Relaxed structures: VMo6

In VMo6, a fraction x of the Mo atoms was replaced by Cr. Every composition used one cell of 14 atoms with 12 of these sites, and the atoms and the lattice relaxed.

VMo6 (C2/m), relaxed in PBEsol (Quantum ESPRESSO):
{"group": "C2/m", "cell": {"a": 7.607, "b": 4.388, "c": 6.766, "beta": 112.11}, "sites": [["Mo", "4i", 0.0726, 0.5, 0.7178], ["Mo", "4i", 0.1424, 0, 0.4269], ["Mo", "4i", 0.2138, 0.5, 0.1413], ["V", "2a", 0, 0, 0]]}

VMo6 (C2/m), relaxed in BEEF-vdW (VASP):
{"group": "C2/m", "cell": {"a": 7.708, "b": 4.446, "c": 6.854, "beta": 112.1}, "sites": [["Mo", "4i", 0.0726, 0.5, 0.7179], ["Mo", "4i", 0.1424, 0, 0.4268], ["Mo", "4i", 0.2137, 0.5, 0.1411], ["V", "2a", 0, 0, 0]]}

VMo6 (C2/m), relaxed in r2SCAN (VASP):
{"group": "C2/m", "cell": {"a": 7.678, "b": 4.425, "c": 6.825, "beta": 112.09}, "sites": [["Mo", "4i", 0.0727, 0.5, 0.7181], ["Mo", "4i", 0.1425, 0, 0.427], ["Mo", "4i", 0.2138, 0.5, 0.1413], ["V", "2a", 0, 0, 0]]}

VCr4Mo2 (C2/m), relaxed in PBEsol (Quantum ESPRESSO):
{"group": "C2/m", "cell": {"a": 7.182, "b": 4.141, "c": 6.406, "beta": 111.98}, "sites": [["Cr", "4i", 0.1442, 0, 0.4321], ["Cr", "4i", 0.2148, 0.5, 0.1447], ["Mo", "4i", 0.0731, 0.5, 0.7192], ["V", "2a", 0, 0, 0]]}

VCr4Mo2 (C2/m), relaxed in BEEF-vdW (VASP):
{"group": "C2/m", "cell": {"a": 7.276, "b": 4.194, "c": 6.485, "beta": 111.99}, "sites": [["Cr", "4i", 0.1444, 0, 0.4326], ["Cr", "4i", 0.2149, 0.5, 0.1449], ["Mo", "4i", 0.0732, 0.5, 0.7195], ["V", "2a", 0, 0, 0]]}

VCr4Mo2 (C2/m), relaxed in r2SCAN (VASP):
{"group": "C2/m", "cell": {"a": 7.235, "b": 4.165, "c": 6.439, "beta": 112.04}, "sites": [["Cr", "4i", 0.1448, 0, 0.4335], ["Cr", "4i", 0.215, 0.5, 0.1456], ["Mo", "4i", 0.0733, 0.5, 0.72], ["V", "2a", 0, 0, 0]]}

VCr5Mo (P21/m), relaxed in BEEF-vdW (VASP):
{"group": "P2_1/m", "cell": {"a": 6.364, "b": 4.128, "c": 7.165, "beta": 112.03}, "sites": [["Cr", "2e", 0.1441, 0.75, 0.4693], ["Cr", "2e", 0.1476, 0.25, 0.9604], ["Cr", "2e", 0.2802, 0.25, 0.6765], ["Cr", "2e", 0.431, 0.75, 0.8911], ["Cr", "2e", 0.4334, 0.25, 0.3968], ["Mo", "2e", 0.2853, 0.75, 0.1785], ["V", "2e", 0.0019, 0.75, 0.7459]]}

VCr5Mo (P21/m), relaxed in r2SCAN (VASP):
{"group": "P2_1/m", "cell": {"a": 6.309, "b": 4.096, "c": 7.119, "beta": 112.1}, "sites": [["Cr", "2e", 0.1447, 0.75, 0.4699], ["Cr", "2e", 0.1486, 0.25, 0.9601], ["Cr", "2e", 0.2796, 0.25, 0.6763], ["Cr", "2e", 0.432, 0.75, 0.8913], ["Cr", "2e", 0.4344, 0.25, 0.3972], ["Mo", "2e", 0.2851, 0.75, 0.1785], ["V", "2e", 0.0023, 0.75, 0.7457]]}

VCr6 (C2/m), relaxed in PBEsol (Quantum ESPRESSO):
{"group": "C2/m", "cell": {"a": 6.942, "b": 4.001, "c": 6.171, "beta": 112.02}, "sites": [["Cr", "4i", 0.0713, 0.5, 0.7138], ["Cr", "4i", 0.144, 0, 0.4319], ["Cr", "4i", 0.2155, 0.5, 0.1463], ["V", "2a", 0, 0, 0]]}

VCr6 (C2/m), relaxed in BEEF-vdW (VASP):
{"group": "C2/m", "cell": {"a": 7.032, "b": 4.049, "c": 6.249, "beta": 112.02}, "sites": [["Cr", "4i", 0.0714, 0.5, 0.714], ["Cr", "4i", 0.144, 0, 0.4319], ["Cr", "4i", 0.2155, 0.5, 0.1463], ["V", "2a", 0, 0, 0]]}

VCr6 (C2/m), relaxed in r2SCAN (VASP):
{"group": "C2/m", "cell": {"a": 6.977, "b": 4.013, "c": 6.184, "beta": 112.1}, "sites": [["Cr", "4i", 0.0713, 0.5, 0.714], ["Cr", "4i", 0.1442, 0, 0.4329], ["Cr", "4i", 0.2159, 0.5, 0.1473], ["V", "2a", 0, 0, 0]]}
